Tetragonal Ba2YAgO6 from first principles

This crystal was modelled from Ba2YAuO6 (Fm-3m) by rearranging the Y and Au atoms into a pattern of space group P4/mmm, then replacing Au by Ag.

How was it computed?
r2SCAN: meta-GGA DFT (our DFT code), gave the structure
HSE06: hybrid DFT (our DFT code), relaxed for itself
PBEsol: plane-wave DFT (our DFT code), relaxed for itself

Computing times, on virtual CPUs of a shared AMD EPYC server
Method | k-points | One run
r2SCAN (our DFT code) | 8×8×4 | 47 s on 1 CPU
r2SCAN (VASP) | 8×8×4 | not given
PBEsol (our DFT code) | 8×8×4 | 32 s on 1 CPU
r2SCAN+D3(BJ)-ATM (our DFT code) | 8×8×4 | 78 s on 1 CPU
HSE06 (our DFT code) | 8×8×4 | 45 s on 6 CPUs
One run is the wall time to compute the 10-atom cell from scratch, at fixed geometry with those k-points, plus any analysis of its bands, orbitals and charges, which differs between methods.

A machine-learned potential finds that this structure, once disturbed, distorts and gains at least 12 meV per atom. HSE06 tends to make a metal's bands too wide and its moments too large, so a GGA is often nearer to measurement. The density of states is a broadened average over interpolated bands, and can be 20% or more from the value at the Fermi level itself.

Where are the atoms?
The crystal is tetragonal (P4/mmm). Its primitive cell in extended XYZ format, in Å:
10
Lattice="0 -4.2851 0 0 0 4.2851 -8.3849 0 0" pbc="T T T"
O -6.056 0 0
O -2.133 0 0
O -4.095 -2.143 0
O -8.287 -2.143 0
O -4.095 0 2.143
O -8.287 0 2.143
Y -8.287 0 0
Ag -4.095 0 0
Ba -6.063 -2.143 2.143
Ba -2.127 -2.143 2.143

What is known of its stability?
At 0 K, PBEsol finds it unstable, with imaginary vibration at the zone centre (down to 33i cm⁻¹).

What does the calculation predict?
Property | r2SCAN | HSE06 | PBEsol
Formation energy (eV/atom) | −2.086 | −1.760 | −1.967
Volume per atom (Å³) | 15.40 | 15.16 | 15.08
Bulk modulus (GPa) | 108 | 102 | 107
Density of states at E_F (states/eV per atom) | 0.78 | 0.31 | 0.85
Shear modulus (GPa) | 61 | 62 | 59
Debye temperature from elasticity (K) | 421 | 422 | 412

It has no band gap in r2SCAN, and the states at the Fermi level are mainly O p. It has none in HSE06 either. The machine-learned potential MACE-MPA-0 disagrees on the shear modulus, giving 43 GPa.